Relaxed structures: CdZn2Te3

In CdZn2Te3, one Te atom in 18 (next to 1 Cd and 3 Zn) was replaced by As or Bi. All runs used one cell of 36 atoms, in which the atoms and the lattice relaxed.

As substituting for Te (next to 1 Cd and 3 Zn) in CdZn2Te3 (Cmc21), 1 in 18, relaxed in r2SCAN:
36
Lattice="-6.5812 -3.8156 7.2172 6.587 -3.8123 7.2244 0.0058 7.6183 7.2157" pbc="T T T"
Zn -2.216 -1.241 3.624
Zn 2.24 -1.044 3.685
Cd 0.21 2.384 3.688
Zn 2.252 1.234 6.989
Zn -4.356 -2.566 7.216
Zn 4.362 -2.562 7.219
Cd -0.005 -2.493 7.214
Zn -2.222 1.233 7.209
Cd 0.018 5.111 7.205
Te 0.032 2.384 7.981
Te -2.32 -1.21 8.215
Te 2.316 -1.18 8.165
Cd -0.006 -5.114 10.848
Zn 2.234 -1.249 10.811
Zn -4.356 2.544 10.84
Cd -0.007 2.504 10.805
Zn 4.358 2.563 10.811
Zn -2.401 -1.357 10.9
Te -0.018 -2.397 11.612
Te 0.033 5.226 11.606
As -4.239 -2.629 11.799
Te 4.305 -2.588 11.783
Te -2.31 1.173 11.785
Te 2.311 1.205 11.792
Te -4.265 5.01 11.786
Te 4.257 5.024 11.789
Cd -0.001 -2.515 14.435
Zn -2.236 1.246 14.433
Zn 2.234 1.244 14.441
Te 0.002 2.407 15.231
Te 0.006 -5.219 15.27
Te -2.333 -1.221 15.382
Te 2.319 -1.212 15.407
Te -4.269 2.608 15.431
Te 4.284 2.598 15.407
Te 0.001 -2.454 18.82

As substituting for Te (next to 1 Cd and 3 Zn) in CdZn2Te3 (Cmc21), 1 in 18, relaxed in PBEsol:
36
Lattice="-6.5242 -3.7831 7.1535 6.5275 -3.7755 7.1605 0.0082 7.5499 7.1524" pbc="T T T"
Zn -2.196 -1.231 3.592
Zn 2.216 -1.04 3.647
Cd 0.201 2.366 3.652
Zn 2.23 1.226 6.935
Cd -0.005 -2.471 7.149
Zn -2.2 1.221 7.145
Cd 0.017 5.063 7.142
Zn -4.32 -2.543 7.152
Zn 4.324 -2.535 7.154
Te 0.033 2.366 7.915
Te -2.296 -1.202 8.142
Te 2.291 -1.168 8.092
Zn 2.213 -1.239 10.717
Zn -4.317 2.519 10.746
Cd -0.005 2.481 10.711
Zn 4.323 2.541 10.717
Cd -0.009 -5.067 10.753
Zn -2.372 -1.343 10.8
Te -0.02 -2.377 11.511
Te 0.038 5.173 11.505
As -4.206 -2.602 11.693
Te 4.272 -2.559 11.677
Te -2.282 1.163 11.678
Te 2.289 1.197 11.688
Te -4.229 4.967 11.681
Te 4.222 4.983 11.682
Cd -0.002 -2.491 14.307
Zn -2.215 1.235 14.305
Zn 2.213 1.235 14.315
Te 0.003 -5.165 15.139
Te 0.001 2.391 15.101
Te -2.312 -1.213 15.246
Te 2.294 -1.203 15.271
Te -4.237 2.58 15.294
Te 4.251 2.576 15.27
Te 0.001 -2.438 18.657

Bi substituting for Te (next to 1 Cd and 3 Zn) in CdZn2Te3 (Cmc21), 1 in 18, spin-polarized, relaxed in r2SCAN:
36
Lattice="-6.6131 -3.8333 7.2945 6.6068 -3.8164 7.2977 0.0115 7.6461 7.2942" pbc="T T T"
Zn -2.241 -1.253 3.644
Zn 2.215 -1.252 3.586
Cd 0.047 2.488 3.604
Zn -4.378 -2.575 7.276
Zn 4.354 -2.563 7.293
Cd 0.02 -2.506 7.283
Zn -2.227 1.257 7.282
Zn 2.248 1.25 7.309
Cd -0.002 5.115 7.279
Te -0.002 2.413 8.13
Te -2.312 -1.209 8.234
Te 2.319 -1.213 8.317
Cd -0.019 -5.131 10.94
Zn -2.244 -1.242 10.882
Zn -4.365 2.565 10.939
Zn 2.25 -1.259 10.961
Cd 0.001 2.504 10.953
Zn 4.386 2.581 10.96
Te -0.005 -2.408 11.747
Te 0.007 5.223 11.742
Te 4.309 -2.606 11.924
Te -2.315 1.202 11.921
Te 2.33 1.21 11.937
Te 4.284 5.045 11.925
Bi -4.251 -2.643 11.962
Cd -0.017 -2.492 14.584
Zn -2.233 1.234 14.582
Zn 2.242 1.253 14.6
Te -0.017 -5.221 15.361
Te -0.001 2.418 15.394
Te -4.293 2.596 15.527
Te -2.321 -1.205 15.611
Te 2.319 -1.212 15.571
Te 4.297 2.62 15.571
Te 0.007 -2.431 19.04
Te 2.32 1.215 19.205

Bi substituting for Te (next to 1 Cd and 3 Zn) in CdZn2Te3 (Cmc21), 1 in 18, spin-polarized, relaxed in PBEsol:
36
Lattice="-6.5538 -3.8071 7.2266 6.5445 -3.7801 7.2324 0.0187 7.5817 7.2266" pbc="T T T"
Zn -2.22 -1.247 3.61
Zn 2.188 -1.241 3.555
Cd 0.051 2.464 3.572
Zn -4.341 -2.556 7.209
Cd 0.018 -2.488 7.215
Zn 4.314 -2.538 7.224
Zn -2.203 1.243 7.213
Cd 0.005 5.071 7.211
Zn 2.231 1.241 7.252
Te 0.001 2.396 8.058
Te -2.289 -1.202 8.156
Te 2.292 -1.203 8.24
Cd -0.023 -5.086 10.841
Zn -2.223 -1.231 10.783
Zn -4.322 2.539 10.837
Zn 2.229 -1.251 10.864
Cd 0.006 2.484 10.854
Zn 4.355 2.562 10.864
Te -0.006 -2.392 11.641
Te 0.014 5.172 11.637
Te 4.277 -2.583 11.812
Te -2.284 1.193 11.808
Te 2.313 1.201 11.825
Te 4.253 5.008 11.812
Bi -4.207 -2.627 11.853
Cd -0.015 -2.474 14.449
Zn -2.208 1.222 14.444
Zn 2.224 1.244 14.464
Te -0.021 -5.173 15.225
Te 0.001 2.401 15.256
Te 2.296 -1.202 15.425
Te -4.254 2.569 15.382
Te 4.264 2.599 15.425
Te -2.295 -1.198 15.468
Te 0.013 -2.421 18.868
Te 2.299 1.207 19.027
